Relaxed structures: WMo3S4Te4

In WMo3S4Te4, every Mo atom was replaced by V, Hf or Re. Each began in the structure of WMo3S4Te4, and the atoms and the lattice relaxed within its symmetry.

WMo3S4Te4 (P3m1), relaxed in rVV10:
{"group": "P3m1", "cell": {"a": 3.39, "c": 26.831}, "sites": [["Mo", "1a", 0, 0, 0.1125], ["Mo", "1c", "2/3", "1/3", 0.3868], ["Mo", "1c", "2/3", "1/3", 0.8637], ["S", "1a", 0, 0, 0.807], ["S", "1a", 0, 0, 0.9205], ["S", "1c", "2/3", "1/3", 0.58], ["S", "1c", "2/3", "1/3", 0.6939], ["Te", "1a", 0, 0, 0.3157], ["Te", "1a", 0, 0, 0.4579], ["Te", "1c", "2/3", "1/3", 0.0413], ["Te", "1c", "2/3", "1/3", 0.1837], ["W", "1a", 0, 0, 0.637]]}

WHf3S4Te4 (P3m1), held on the lattice of WMo3S4Te4, relaxed in rVV10:
{"group": "P3m1", "cell": {"a": 3.391, "c": 26.85}, "sites": [["Hf", "1a", 0, 0, 0.1101], ["Hf", "1c", "2/3", "1/3", 0.3907], ["Hf", "1c", "2/3", "1/3", 0.8589], ["S", "1a", 0, 0, 0.7993], ["S", "1a", 0, 0, 0.9193], ["S", "1c", "2/3", "1/3", 0.5836], ["S", "1c", "2/3", "1/3", 0.6968], ["Te", "1a", 0, 0, 0.3101], ["Te", "1a", 0, 0, 0.4716], ["Te", "1c", "2/3", "1/3", 0.029], ["Te", "1c", "2/3", "1/3", 0.1906], ["W", "1a", 0, 0, 0.6402]]}
